Relaxed structures: Nb5Mo

In Nb5Mo, every Mo atom was replaced by Cr, Mn or W. Each began in the structure of Nb5Mo, and the atoms and the lattice relaxed within its symmetry.

Nb5Mo (Cmmm), relaxed in r2SCAN (our DFT code):
{"group": "Cmmm", "cell": {"a": 4.528, "b": 14.177, "c": 3.282}, "sites": [["Mo", "2c", 0, 0.5, 0.5], ["Nb", "2a", 0, 0, 0], ["Nb", "4i", 0, 0.3388, 0], ["Nb", "4j", 0, 0.1681, 0.5]]}

Nb5Mo (Cmmm), relaxed in r2SCAN-L (VASP):
{"group": "Cmmm", "cell": {"a": 4.579, "b": 14.106, "c": 3.285}, "sites": [["Mo", "2c", 0, 0.5, 0.5], ["Nb", "2a", 0, 0, 0], ["Nb", "4i", 0, 0.3384, 0], ["Nb", "4j", 0, 0.168, 0.5]]}

Nb5Cr (Cmmm), relaxed in HSE06 (our DFT code):
{"group": "Cmmm", "cell": {"a": 4.735, "b": 13.333, "c": 3.191}, "sites": [["Cr", "2c", 0, 0.5, 0.5], ["Nb", "2a", 0, 0, 0], ["Nb", "4i", 0, 0.347, 0], ["Nb", "4j", 0, 0.1656, 0.5]]}

Nb5Mn (Cmmm), relaxed in r2SCAN-L (VASP):
{"group": "Cmmm", "cell": {"a": 4.647, "b": 13.533, "c": 3.22}, "sites": [["Mn", "2c", 0, 0.5, 0.5], ["Nb", "2a", 0, 0, 0], ["Nb", "4i", 0, 0.3437, 0], ["Nb", "4j", 0, 0.1659, 0.5]]}
